Relaxed structures: In5PSb4

In In5PSb4, one Sb atom in 12 (site 4 of 4) was replaced by Si, Ge or Sn. All runs used one cell of 30 atoms, in which the atoms and the lattice relaxed.

Si substituting for Sb (site 4 of 4) in In5PSb4 (R3m), 1 in 12, relaxed in r2SCAN:
30
Lattice="6.7604 -3.9031 0.0002 6.7613 3.9046 0.0001 -2.2531 1.3009 18.5555" pbc="T T T"
In 9.171 -0.089 0.09
In 4.508 0.182 0.09
In 6.604 3.814 0.09
Sb 2.254 -1.301 0.967
Sb 6.761 -1.301 0.967
Si 4.507 2.603 0.996
In 4.507 2.603 3.582
In 2.253 -1.301 3.782
In 6.76 -1.301 3.782
Sb 2.29 1.323 4.775
Sb 6.725 1.323 4.775
Sb 11.268 1.26 4.776
In 2.261 1.306 7.61
In 6.754 1.306 7.61
In 11.268 1.294 7.611
P 0.005 0.002 8.325
P 4.507 -0.005 8.325
P 9.01 0.003 8.33
In 0.002 0.001 10.883
In 4.507 -0.002 10.883
In 9.012 0.002 10.889
Sb 2.254 -1.299 11.932
Sb 6.759 -1.302 11.932
Sb 4.51 2.602 11.925
In 4.5 2.608 14.749
In 6.769 -1.296 14.755
In 9.015 2.594 14.755
Sb 4.51 -2.602 15.801
Sb 2.255 1.298 15.801
Sb 6.757 1.304 15.801

Si substituting for Sb (site 4 of 4) in In5PSb4 (R3m), 1 in 12, relaxed in PBEsol (doubtful: it relaxed to a cell whose proportions differ from the given one's by over 8%):
30
Lattice="6.7206 -3.8801 0.0002 6.7218 3.8821 0.0001 -2.2399 1.2932 18.4565" pbc="T T T"
In 9.116 -0.088 0.091
In 4.481 0.18 0.091
In 6.567 3.792 0.091
Sb 2.241 -1.293 0.959
Sb 6.721 -1.294 0.959
Si 4.481 2.588 0.991
In 4.481 2.588 3.564
In 2.24 -1.293 3.761
In 6.72 -1.293 3.761
Sb 2.279 1.316 4.752
Sb 6.683 1.317 4.752
Sb 11.202 1.251 4.752
In 2.248 1.299 7.575
In 6.715 1.299 7.575
In 11.201 1.287 7.575
P 0.004 0.002 8.275
P 4.481 -0.004 8.275
P 8.957 0.004 8.279
In 0.002 0.001 10.82
In 4.481 -0.002 10.82
In 8.959 0.003 10.826
Sb 2.241 -1.291 11.868
Sb 6.719 -1.294 11.868
Sb 4.484 2.587 11.861
In 6.732 -1.287 14.675
In 4.471 2.594 14.669
In 8.962 2.577 14.675
Sb 4.487 -2.585 15.721
Sb 2.242 1.288 15.721
Sb 6.715 1.298 15.721

Ge substituting for Sb (site 4 of 4) in In5PSb4 (R3m), 1 in 12, relaxed in r2SCAN:
30
Lattice="6.7678 -3.9074 0.0001 6.7687 3.9089 0.0001 -2.2556 1.3023 18.5777" pbc="T T T"
In 9.159 -0.077 0.069
In 4.512 0.157 0.071
In 6.634 3.831 0.071
Sb 2.256 -1.303 0.976
Sb 6.768 -1.302 0.976
Ge 4.512 2.606 1.005
In 4.512 2.606 3.626
In 2.256 -1.303 3.795
In 6.768 -1.302 3.795
Sb 2.286 1.32 4.791
Sb 6.739 1.321 4.791
Sb 11.281 1.27 4.791
In 2.261 1.306 7.627
In 6.764 1.306 7.627
In 11.28 1.298 7.627
P 0.003 0.001 8.339
P 4.513 -0.003 8.339
P 9.022 0.002 8.342
In 0.002 0.001 10.897
In 4.512 -0.001 10.897
In 9.023 0.002 10.901
Sb 2.256 -1.301 11.939
Sb 6.767 -1.303 11.939
Sb 4.514 2.605 11.935
In 6.777 -1.297 14.763
In 4.503 2.611 14.759
In 9.025 2.596 14.763
Sb 4.517 -2.603 15.806
Sb 2.257 1.298 15.806
Sb 6.764 1.306 15.805

Ge substituting for Sb (site 4 of 4) in In5PSb4 (R3m), 1 in 12, relaxed in PBEsol (doubtful: it relaxed to a cell whose proportions differ from the given one's by over 8%):
30
Lattice="6.7279 -3.8843 0.0002 6.7291 3.8865 0.0001 -2.2423 1.2946 18.4841" pbc="T T T"
In 9.103 -0.074 0.07
In 4.486 0.153 0.07
In 6.597 3.81 0.07
Sb 2.243 -1.295 0.971
Sb 6.729 -1.294 0.971
Ge 4.486 2.591 1.001
In 4.486 2.591 3.612
In 2.242 -1.295 3.775
In 6.728 -1.294 3.775
Sb 2.274 1.313 4.77
Sb 6.699 1.314 4.77
Sb 11.215 1.262 4.77
In 2.247 1.298 7.594
In 6.725 1.298 7.594
In 11.214 1.292 7.594
P 0.003 0.001 8.292
P 4.486 -0.002 8.292
P 8.969 0.003 8.294
In 0.002 0.001 10.838
In 4.486 -0.001 10.838
In 8.97 0.002 10.84
Sb 2.243 -1.294 11.88
Sb 6.728 -1.295 11.88
Sb 4.488 2.59 11.875
In 6.74 -1.288 14.687
In 4.475 2.598 14.682
In 8.972 2.579 14.687
Sb 4.493 -2.587 15.73
Sb 2.244 1.288 15.73
Sb 6.721 1.3 15.73

Sn substituting for Sb (site 4 of 4) in In5PSb4 (R3m), 1 in 12, relaxed in r2SCAN:
30
Lattice="6.799 -3.9254 -0.0006 6.7994 3.926 -0.0003 -2.2677 1.3093 18.6797" pbc="T T T"
Sb 2.268 -1.307 0.999
Sb 6.799 -1.31 0.999
Sn 4.531 2.619 1.038
In 2.267 -1.309 3.84
In 6.799 -1.308 3.84
In 4.532 2.618 3.816
Sb 2.271 1.311 4.86
Sb 6.794 1.312 4.859
Sb 11.333 1.304 4.859
In 4.533 -2.609 7.699
In 2.26 1.304 7.7
In 6.803 1.307 7.699
P 4.532 0.006 8.405
P 9.069 -0.002 8.396
P 6.794 3.924 8.405
In 4.532 0.003 10.967
In 9.067 0 10.955
In 6.797 3.925 10.967
Sb 6.802 -1.306 11.982
Sb 4.529 2.619 11.988
Sb 9.065 2.614 11.982
In 6.813 -1.299 14.807
In 4.516 2.627 14.811
In 9.064 2.601 14.807
Sb 4.547 -2.607 15.837
Sb 2.265 1.291 15.837
Sb 6.783 1.318 15.836
In 6.831 1.291 18.667
In 2.267 1.352 18.668
In 4.496 5.212 18.668

Sn substituting for Sb (site 4 of 4) in In5PSb4 (R3m), 1 in 12, relaxed in PBEsol (doubtful: it relaxed to a cell whose proportions differ from the given one's by over 8%):
30
Lattice="6.7571 -3.9012 -0.0008 6.7574 3.9017 -0.0004 -2.254 1.3014 18.591" pbc="T T T"
Sb 2.253 -1.3 0.996
Sb 6.757 -1.301 0.996
Sn 4.504 2.602 1.039
In 2.252 -1.3 3.819
In 6.757 -1.3 3.819
In 4.504 2.602 3.804
Sb 2.256 1.303 4.842
Sb 6.752 1.304 4.841
Sb 11.262 1.297 4.841
In 4.505 -2.592 7.668
In 2.245 1.296 7.668
In 6.762 1.298 7.667
P 9.014 -0.002 8.349
P 4.504 0.006 8.359
P 6.752 3.899 8.359
In 4.504 0.003 10.908
In 9.011 -0.001 10.895
In 6.754 3.901 10.908
Sb 6.76 -1.298 11.924
Sb 4.501 2.603 11.932
Sb 9.009 2.598 11.924
In 6.772 -1.29 14.732
In 4.486 2.612 14.739
In 9.008 2.583 14.732
Sb 4.52 -2.589 15.765
Sb 2.25 1.281 15.765
Sb 6.74 1.311 15.764
In 2.251 1.343 18.579
In 6.79 1.282 18.578
In 11.225 1.281 18.578
